Relaxed structures: BaO

The crystal structure of BaO was changed from rocksalt to P63/mmc, zinc blende or wurtzite. The composition was held, and the atoms and the lattice relaxed within each structure's symmetry.

BaO (Fm-3m), relaxed in BLYP (SIESTA):
{"group": "Fm-3m", "cell": {"a": 5.675}, "sites": [["Ba", "4a", 0, 0, 0], ["O", "4b", 0, 0, 0.5]]}

BaO (P63/mmc), started as P63/mmc, relaxed in LDA (ABINIT):
{"group": "P6_3/mmc", "cell": {"a": 3.72, "c": 6.489}, "sites": [["Ba", "2c", "1/3", "2/3", 0.25], ["O", "2a", 0, 0, 0]]}

BaO (P63/mmc), started as P63/mmc, relaxed in BLYP (SIESTA):
{"group": "P6_3/mmc", "cell": {"a": 3.893, "c": 6.76}, "sites": [["Ba", "2c", "1/3", "2/3", 0.25], ["O", "2a", 0, 0, 0]]}

BaO (F-43m), relaxed in PBEsol (VASP):
{"group": "F-43m", "cell": {"a": 5.859}, "sites": [["Ba", "4a", 0, 0, 0], ["O", "4d", 0.25, 0.25, 0.75]]}

BaO (F-43m), relaxed in BLYP (SIESTA):
{"group": "F-43m", "cell": {"a": 6.044}, "sites": [["Ba", "4a", 0, 0, 0], ["O", "4d", 0.25, 0.25, 0.75]]}

BaO (P63/mmc), started as wurtzite, relaxed in LDA (ABINIT):
{"group": "P6_3/mmc", "cell": {"a": 4.466, "c": 5.475}, "sites": [["Ba", "2d", "1/3", "2/3", 0.75], ["O", "2c", "1/3", "2/3", 0.25]]}

BaO (P63/mmc), started as wurtzite, relaxed in BLYP (SIESTA):
{"group": "P6_3/mmc", "cell": {"a": 4.619, "c": 5.719}, "sites": [["Ba", "2d", "1/3", "2/3", 0.75], ["O", "2c", "1/3", "2/3", 0.25]]}
